BaSrCu2Se2F2 (P4mm)

This crystal was modelled from EuCuSeF (P4/nmm) by making a 1 + 1 superlattice of Eu and Ba (100) planes, then replacing Eu by Sr.

PBEsol: plane-wave DFT (VASP), gave the structure
HSE06: hybrid DFT (VASP), at the PBEsol geometry
SevenNet-l3i5: machine-learned potential, relaxed for itself

Computing times, on virtual CPUs of a shared Intel Xeon server
Method | k-points | One run
PBEsol (VASP) | 9×9×4 | 60 s on 6 CPUs
HSE06 (VASP) | 8×8×4 | 22 min on 16 CPUs
SevenNet-l3i5 | n/a | under 1 s on 1 CPU
One run is the wall time to compute the 8-atom cell from scratch, at fixed geometry with those k-points, plus any analysis of its bands, orbitals and charges, which differs between methods. HSE06 (VASP) takes its exact exchange from every second k-point along each axis.

Optical values are for the mean permittivity over polarisations, from direct transitions, broadened by 0.1 eV or more, and lack excitons, local fields and phonons. They have a k-mesh of their own (14×14×6), which can leave them a few per cent off. For HSE06 they come from the transitions of PBEsol, all moved by the difference between the direct gaps, which can jump by a few tenths of an eV where that gap changes its k-point or its bands. The onset of absorption is not the band gap. In tests on known crystals, it was typically 23% too low in PBEsol and 8% too low in r2SCAN, but 9% too high with the hybrid HSE06. In tests on transparent crystals, the index at 589 nm was typically 11% too high in PBEsol and 6% too high in r2SCAN, and 3 or 4% off with the hybrid HSE06. In tests on known crystals, the index and extinction at 193 nm were typically 0.1 off, and at times 0.6. A method whose gap is too narrow can find absorption in a crystal that is really transparent at that wavelength.

Property | PBEsol | HSE06 | SevenNet-l3i5
Band gap (eV) | 1.39 | 2.71 | n/a
Formation energy (eV/atom) | −2.061 | n/a | −2.044
Volume per atom (Å³) | 18.63 | n/a | 19.81
Onset of strong absorption (10 per μm), in eV | 2.50 | 3.49 | n/a
Reflectance at 589 nm (%) | 24.6 | 18.9 | n/a
Refractive index at 589 nm | 2.94 | 2.54 | n/a
Extinction coefficient at 193 nm | 2.15 | 1.47 | n/a
Bulk modulus (GPa) | n/a | n/a | 58

In PBEsol the gap is direct; the valence edge is mainly Cu d and Se p.

At 0 K, SevenNet-l3i5 finds no imaginary vibration in a supercell of 32 atoms.

{"space_group": "P4mm (No. 99)", "abc_angstrom": [4.095, 4.095, 8.892], "angles": [90, 90, 90], "sites": [["F", "2c", 0, 0.5, 0.5128], ["Cu", "2c", 0, 0.5, 0.9932], ["Se", "1a", 0, 0, 0.8339], ["Se", "1b", 0.5, 0.5, 0.1544], ["Ba", "1a", 0, 0, 0.3319], ["Sr", "1b", 0.5, 0.5, 0.6677]]}

Ba has 4 F at 2.60 Å; Sr has 4 F at 2.47 Å.